Relaxed structures: Co3Ni4Cu

The amount of Pd in Co3Ni4Cu was varied, by putting it in place of one Ni atom (site 4 of 4) in cells of 32 and 8 atoms. In each cell the atoms and the lattice relaxed.

Pd substituting for Ni (site 4 of 4) in Co3Ni4Cu (P3m1), 6.25% Pd, spin-polarized, relaxed in PBEsol (VASP):
{"group": "P3m1", "cell": {"a": 4.94, "c": 16.154}, "sites": [["Co", "1a", 0, 0, 0.317], ["Co", "1a", 0, 0, 0.5614], ["Co", "1c", "2/3", "1/3", 0.9364], ["Co", "3d", 0.0001, 0.5001, 0.317], ["Co", "3d", 0.1691, 0.3382, 0.9392], ["Co", "3d", 0.5006, 0.0012, 0.5615], ["Cu", "1c", "2/3", "1/3", 0.1883], ["Cu", "3d", 0.1666, 0.3333, 0.1882], ["Ni", "1a", 0, 0, 0.0597], ["Ni", "1c", "2/3", "1/3", 0.4387], ["Ni", "1c", "2/3", "1/3", 0.6856], ["Ni", "3d", 0.0012, 0.5006, 0.813], ["Ni", "3d", 0.1667, 0.3334, 0.4388], ["Ni", "3d", 0.1686, 0.3371, 0.6829], ["Ni", "3d", 0.5005, 0.0009, 0.0599], ["Pd", "1a", 0, 0, 0.8117]]}

Pd substituting for Ni (site 4 of 4) in Co3Ni4Cu (P3m1), 25% Pd, spin-polarized, relaxed in PBEsol (VASP):
8
Lattice="1.2587 0 2.1801 -2.5174 0 0 0 -16.2745 0" pbc="T T T"
Co 0 -15.402 0
Ni 0 -11.002 0
Ni 0 -7.101 0
Cu 0 -3.102 0
Pd 0 -13.217 1.453
Co 0 -9.064 1.453
Co 0 -5.158 1.453
Ni 0 -1.051 1.453
